Relaxed structures: Sc5Pt4Sn

A uniaxial stress strained Sc5Pt4Sn along [100]. Positive strain is tensile. Indices refer to the conventional cell of the ordered crystal (P4/mmm). The atoms and the rest of the lattice relaxed, so that the only stress is the imposed one.

Sc5Pt4Sn (P4/mmm), +0.8% uniaxial strain along [100], relaxed in r2SCAN (VASP) (doubtful: the k-mesh, or the interpolation on it, may be too coarse):
{"group": "Pmmm", "cell": {"a": 3.255, "b": 3.296, "c": 17.616}, "sites": [["Pt", "2t", 0.5, 0.5, 0.0931], ["Pt", "2t", 0.5, 0.5, 0.2814], ["Sc", "1a", 0, 0, 0], ["Sc", "2q", 0, 0, 0.188], ["Sc", "2q", 0, 0, 0.3751], ["Sn", "1h", 0.5, 0.5, 0.5]]}

Sc5Pt4Sn (P4/mmm), +0.8% uniaxial strain along [100], relaxed in PBEsol (VASP) (doubtful: the k-mesh, or the interpolation on it, may be too coarse):
{"group": "Pmmm", "cell": {"a": 3.193, "b": 3.254, "c": 17.613}, "sites": [["Pt", "2t", 0.5, 0.5, 0.0937], ["Pt", "2t", 0.5, 0.5, 0.2824], ["Sc", "1a", 0, 0, 0], ["Sc", "2q", 0, 0, 0.1889], ["Sc", "2q", 0, 0, 0.3771], ["Sn", "1h", 0.5, 0.5, 0.5]]}

Sc5Pt4Sn (P4/mmm), +1.6% uniaxial strain along [100], relaxed in r2SCAN (VASP) (doubtful: the k-mesh, or the interpolation on it, may be too coarse):
{"group": "Pmmm", "cell": {"a": 3.209, "b": 3.322, "c": 17.689}, "sites": [["Pt", "2t", 0.5, 0.5, 0.0933], ["Pt", "2t", 0.5, 0.5, 0.2816], ["Sc", "1a", 0, 0, 0], ["Sc", "2q", 0, 0, 0.188], ["Sc", "2q", 0, 0, 0.3755], ["Sn", "1h", 0.5, 0.5, 0.5]]}

Sc5Pt4Sn (P4/mmm), +1.6% uniaxial strain along [100], relaxed in PBEsol (VASP) (doubtful: the k-mesh, or the interpolation on it, may be too coarse):
{"group": "Pmmm", "cell": {"a": 3.17, "b": 3.28, "c": 17.609}, "sites": [["Pt", "2t", 0.5, 0.5, 0.0937], ["Pt", "2t", 0.5, 0.5, 0.2823], ["Sc", "1a", 0, 0, 0], ["Sc", "2q", 0, 0, 0.1888], ["Sc", "2q", 0, 0, 0.377], ["Sn", "1h", 0.5, 0.5, 0.5]]}

Sc5Pt4Sn (P4/mmm), +2.4% uniaxial strain along [100], relaxed in r2SCAN (VASP) (doubtful: the k-mesh, or the interpolation on it, may be too coarse):
{"group": "Pmmm", "cell": {"a": 3.197, "b": 3.348, "c": 17.634}, "sites": [["Pt", "2t", 0.5, 0.5, 0.0931], ["Pt", "2t", 0.5, 0.5, 0.2812], ["Sc", "1a", 0, 0, 0], ["Sc", "2q", 0, 0, 0.1877], ["Sc", "2q", 0, 0, 0.3753], ["Sn", "1h", 0.5, 0.5, 0.5]]}

Sc5Pt4Sn (P4/mmm), +2.4% uniaxial strain along [100], relaxed in PBEsol (VASP) (doubtful: the k-mesh, or the interpolation on it, may be too coarse):
{"group": "Pmmm", "cell": {"a": 3.16, "b": 3.306, "c": 17.553}, "sites": [["Pt", "2t", 0.5, 0.5, 0.0935], ["Pt", "2t", 0.5, 0.5, 0.282], ["Sc", "1a", 0, 0, 0], ["Sc", "2q", 0, 0, 0.1885], ["Sc", "2q", 0, 0, 0.3768], ["Sn", "1h", 0.5, 0.5, 0.5]]}

Sc5Pt4Sn (P4/mmm), +2.4% uniaxial strain along [100], other dimensions held, relaxed in r2SCAN (VASP):
{"group": "Pmmm", "cell": {"a": 3.27, "b": 3.348, "c": 17.655}, "sites": [["Pt", "2t", 0.5, 0.5, 0.0923], ["Pt", "2t", 0.5, 0.5, 0.2795], ["Sc", "1a", 0, 0, 0], ["Sc", "2q", 0, 0, 0.1866], ["Sc", "2q", 0, 0, 0.3725], ["Sn", "1h", 0.5, 0.5, 0.5]]}

Sc5Pt4Sn (P4/mmm), +2.4% uniaxial strain along [100], other dimensions held, relaxed in PBEsol (VASP):
{"group": "Pmmm", "cell": {"a": 3.228, "b": 3.306, "c": 17.577}, "sites": [["Pt", "2t", 0.5, 0.5, 0.093], ["Pt", "2t", 0.5, 0.5, 0.2808], ["Sc", "1a", 0, 0, 0], ["Sc", "2q", 0, 0, 0.1878], ["Sc", "2q", 0, 0, 0.3747], ["Sn", "1h", 0.5, 0.5, 0.5]]}
